Relaxed structures: Lu2CCl2

In Lu2CCl2, a fraction x of the C atoms was replaced by Si. Every composition used one cell of 10 atoms with 2 of these sites, and the atoms and the lattice relaxed.

Lu2CCl2 (C2/m), relaxed in rev-vdW-DF2 (VASP):
{"group": "C2/m", "cell": {"a": 6.202, "b": 3.581, "c": 9.282, "beta": 102.88}, "sites": [["C", "2a", 0, 0, 0], ["Cl", "4i", 0.2219, 0, 0.6661], ["Lu", "4i", 0.1189, 0.5, 0.8572]]}

Lu2CCl2 (C2/m), relaxed in PBEsol+D3(BJ) (GPAW):
{"group": "C2/m", "cell": {"a": 6.102, "b": 3.525, "c": 8.976, "beta": 103.08}, "sites": [["C", "2a", 0, 0, 0], ["Cl", "4i", 0.2194, 0, 0.6581], ["Lu", "4i", 0.1178, 0.5, 0.8533]]}

Lu2CCl2 (C2/m), relaxed in r2SCAN+D3(BJ) (GPAW):
{"group": "C2/m", "cell": {"a": 6.198, "b": 3.579, "c": 9.243, "beta": 102.93}, "sites": [["C", "2a", 0, 0, 0], ["Cl", "4i", 0.2219, 0, 0.6659], ["Lu", "4i", 0.1189, 0.5, 0.8568]]}

Lu2CCl2 (C2/m), relaxed in PBEsol+D3 (SIESTA):
{"group": "C2/m", "cell": {"a": 6.122, "b": 3.537, "c": 9.013, "beta": 103.07}, "sites": [["C", "2a", 0, 0, 0], ["Cl", "4i", 0.2198, 0, 0.6589], ["Lu", "4i", 0.1178, 0.5, 0.8535]]}

Lu4SiCCl4 (P2/m), relaxed in PBEsol+D3(BJ) (GPAW):
{"group": "P2/m", "cell": {"a": 6.523, "b": 3.579, "c": 9.123, "beta": 104.73}, "sites": [["C", "1e", 0.5, 0.5, 0], ["Cl", "2m", 0.2242, 0, 0.6437], ["Cl", "2n", 0.285, 0.5, 0.336], ["Lu", "2m", 0.4052, 0, 0.1504], ["Lu", "2n", 0.1338, 0.5, 0.8292], ["Si", "1a", 0, 0, 0]]}

Lu4SiCCl4 (P2/m), relaxed in r2SCAN+D3(BJ) (GPAW):
{"group": "P2/m", "cell": {"a": 6.627, "b": 3.649, "c": 9.386, "beta": 104.31}, "sites": [["C", "1e", 0.5, 0.5, 0], ["Cl", "2m", 0.2269, 0, 0.6527], ["Cl", "2n", 0.283, 0.5, 0.3292], ["Lu", "2m", 0.403, 0, 0.1472], ["Lu", "2n", 0.1363, 0.5, 0.8345], ["Si", "1a", 0, 0, 0]]}

Lu4SiCCl4 (P2/m), relaxed in SCAN+rVV10 (VASP):
{"group": "P2/m", "cell": {"a": 6.609, "b": 3.647, "c": 9.371, "beta": 103.86}, "sites": [["C", "1e", 0.5, 0.5, 0], ["Cl", "2m", 0.2304, 0, 0.6536], ["Cl", "2n", 0.2799, 0.5, 0.3281], ["Lu", "2m", 0.4016, 0, 0.1472], ["Lu", "2n", 0.1395, 0.5, 0.8354], ["Si", "1a", 0, 0, 0]]}

Lu4SiCCl4 (P2/m), relaxed in PBEsol+D3 (SIESTA):
{"group": "P2/m", "cell": {"a": 6.55, "b": 3.591, "c": 9.15, "beta": 104.75}, "sites": [["C", "1e", 0.5, 0.5, 0], ["Cl", "2m", 0.2248, 0, 0.6441], ["Cl", "2n", 0.2856, 0.5, 0.3361], ["Lu", "2m", 0.4046, 0, 0.1502], ["Lu", "2n", 0.1335, 0.5, 0.8294], ["Si", "1a", 0, 0, 0]]}

Lu2SiCl2 (C2/m), relaxed in rev-vdW-DF2 (VASP):
{"group": "C2/m", "cell": {"a": 6.749, "b": 3.928, "c": 9.444, "beta": 103.6}, "sites": [["Cl", "4i", 0.2199, 0, 0.6575], ["Lu", "4i", 0.1087, 0.5, 0.8283], ["Si", "2a", 0, 0, 0]]}

Lu2SiCl2 (C2/m), relaxed in r2SCAN+D3(BJ) (GPAW):
{"group": "C2/m", "cell": {"a": 6.785, "b": 3.936, "c": 9.399, "beta": 103.83}, "sites": [["Cl", "4i", 0.2197, 0, 0.6583], ["Lu", "4i", 0.1094, 0.5, 0.8291], ["Si", "2a", 0, 0, 0]]}

Lu2SiCl2 (C2/m), relaxed in PBEsol+D3 (SIESTA):
{"group": "C2/m", "cell": {"a": 6.633, "b": 3.812, "c": 9.242, "beta": 104.05}, "sites": [["Cl", "4i", 0.2161, 0, 0.6484], ["Lu", "4i", 0.1068, 0.5, 0.8223], ["Si", "2a", 0, 0, 0]]}
